Relaxed structures: TaWS4

A uniaxial stress strained TaWS4 along [100]. Positive strain is tensile. Indices refer to the conventional cell of the ordered crystal (Cm). The atoms and the rest of the lattice relaxed, so that the only stress is the imposed one.

TaWS4 (Cm), +1.2% uniaxial strain along [100], relaxed in PBE+D3(BJ) (VASP):
{"group": "Cm", "cell": {"a": 12.188, "b": 3.225, "c": 11.209, "beta": 99.31}, "sites": [["S", "2a", 0.1272, 0, 0.1879], ["S", "2a", 0.1284, 0, 0.6885], ["S", "2a", 0.1297, 0.5, 0.4462], ["S", "2a", 0.1317, 0.5, 0.9338], ["S", "2a", 0.3665, 0, 0.4003], ["S", "2a", 0.3678, 0, 0.8875], ["S", "2a", 0.3701, 0.5, 0.1417], ["S", "2a", 0.3701, 0.5, 0.6443], ["Ta", "2a", 0.4983, 0, 0.2586], ["Ta", "2a", 0.4999, 0.5, 0.9929], ["W", "2a", 0.4985, 0.5, 0.5021], ["W", "2a", 0.4996, 0, 0.7474]]}

TaWS4 (Cm), +2.4% uniaxial strain along [100], relaxed in PBE+D3(BJ) (VASP):
{"group": "Cm", "cell": {"a": 12.332, "b": 3.224, "c": 11.207, "beta": 99.61}, "sites": [["S", "2a", 0.1259, 0, 0.1886], ["S", "2a", 0.1271, 0, 0.6892], ["S", "2a", 0.1285, 0.5, 0.447], ["S", "2a", 0.1305, 0.5, 0.9345], ["S", "2a", 0.3678, 0, 0.3995], ["S", "2a", 0.3691, 0, 0.8868], ["S", "2a", 0.3713, 0.5, 0.6435], ["S", "2a", 0.3714, 0.5, 0.141], ["Ta", "2a", 0.4983, 0, 0.2588], ["Ta", "2a", 0.4999, 0.5, 0.9929], ["W", "2a", 0.4985, 0.5, 0.5021], ["W", "2a", 0.4995, 0, 0.7474]]}

TaWS4 (Cm), +3.6% uniaxial strain along [100], relaxed in PBE+D3(BJ) (VASP):
{"group": "Cm", "cell": {"a": 12.477, "b": 3.223, "c": 11.206, "beta": 99.94}, "sites": [["S", "2a", 0.1246, 0, 0.1894], ["S", "2a", 0.1258, 0, 0.69], ["S", "2a", 0.1274, 0.5, 0.4479], ["S", "2a", 0.1292, 0.5, 0.9353], ["S", "2a", 0.369, 0, 0.3987], ["S", "2a", 0.3704, 0, 0.8859], ["S", "2a", 0.3726, 0.5, 0.6426], ["S", "2a", 0.3727, 0.5, 0.1402], ["Ta", "2a", 0.4983, 0, 0.259], ["Ta", "2a", 0.4998, 0.5, 0.9928], ["W", "2a", 0.4985, 0.5, 0.5021], ["W", "2a", 0.4995, 0, 0.7474]]}

TaWS4 (Cm), +3.6% uniaxial strain along [100], other dimensions held, relaxed in PBE+D3(BJ) (VASP):
{"group": "Cm", "cell": {"a": 12.477, "b": 3.227, "c": 11.221, "beta": 99.35}, "sites": [["S", "2a", 0.1244, 0, 0.1879], ["S", "2a", 0.1255, 0, 0.6886], ["S", "2a", 0.1271, 0.5, 0.4465], ["S", "2a", 0.1288, 0.5, 0.9338], ["S", "2a", 0.3695, 0, 0.4003], ["S", "2a", 0.3705, 0, 0.8873], ["S", "2a", 0.3728, 0.5, 0.644], ["S", "2a", 0.373, 0.5, 0.1417], ["Ta", "2a", 0.4984, 0, 0.259], ["Ta", "2a", 0.4997, 0.5, 0.9928], ["W", "2a", 0.4986, 0.5, 0.5021], ["W", "2a", 0.4994, 0, 0.7474]]}
